Relaxed structures: AuBiO2

In AuBiO2, every Au atom was replaced by Cu, Ag or In. Each began in the structure of AuBiO2, and the atoms and the lattice relaxed within its symmetry.

CuBiO2 (P4mm), unstable to distortion according to a learned potential, relaxed in PBE:
{"group": "P4mm", "cell": {"a": 4.072, "c": 3.652}, "sites": [["Bi", "1a", 0, 0, 0.2509], ["Cu", "1b", 0.5, 0.5, 0.853], ["O", "2c", 0, 0.5, 0.948]]}

AgBiO2 (P4mm), unstable to distortion according to a learned potential, relaxed in PBE (doubtful):
{"group": "P4mm", "cell": {"a": 4.086, "c": 3.934}, "sites": [["Ag", "1b", 0.5, 0.5, 0.7179], ["Bi", "1a", 0, 0, 0.2612], ["O", "2c", 0, 0.5, 0.0104]]}

InBiO2 (P4mm), relaxed in PBE:
{"group": "P4mm", "cell": {"a": 3.918, "c": 5.025}, "sites": [["Bi", "1a", 0, 0, 0.2323], ["In", "1b", 0.5, 0.5, 0.7541], ["O", "2c", 0, 0.5, 0.0068]]}

AgBiO2 (P4mm), held on the lattice of AuBiO2, relaxed in PBE (doubtful):
{"group": "P4mm", "cell": {"a": 4.075, "c": 3.978}, "sites": [["Ag", "1b", 0.5, 0.5, 0.7194], ["Bi", "1a", 0, 0, 0.2596], ["O", "2c", 0, 0.5, 0.0105]]}
